Relaxed structures: Ag

The outermost plane of Ag on both faces of a (0001) film of Ag was replaced by Al, In or Au. The film has 4 atoms in its cell. They relaxed, at the in-plane lattice that an earlier step gave it.

A (0001) film of Ag, about 10 Å thick, relaxed in PBEsol (GPAW):
4
Lattice="2.8649 0 0 -1.4324 2.4811 0 0 0 20.1035" pbc="T T F"
Ag 1.432 0.827 6.557
Ag 0 1.654 8.88
Ag 1.432 0.827 11.224
Ag 0 1.654 13.546

A (0001) film of Ag, about 10 Å thick, with Al for the outermost Ag, relaxed in PBEsol (GPAW):
4
Lattice="2.8649 0 0 -1.4324 2.4811 0 0 0 19.9838" pbc="T T F"
Al 1.432 0.827 6.522
Ag 0 1.654 8.787
Ag 1.432 0.827 11.197
Al 0 1.654 13.462

A (0001) film of Ag, about 10 Å thick, with In for the outermost Ag, relaxed in PBEsol (GPAW):
4
Lattice="2.8649 0 0 -1.4324 2.4811 0 0 0 19.9838" pbc="T T F"
In 1.432 0.827 6.251
Ag 0 1.654 8.802
Ag 1.432 0.827 11.182
In 0 1.654 13.733

A (0001) film of Ag, about 10 Å thick, with Au for the outermost Ag, relaxed in PBEsol (GPAW):
4
Lattice="2.8649 0 0 -1.4324 2.4811 0 0 0 19.9838" pbc="T T F"
Au 1.432 0.827 6.452
Ag 0 1.654 8.836
Ag 1.432 0.827 11.147
Au 0 1.654 13.531
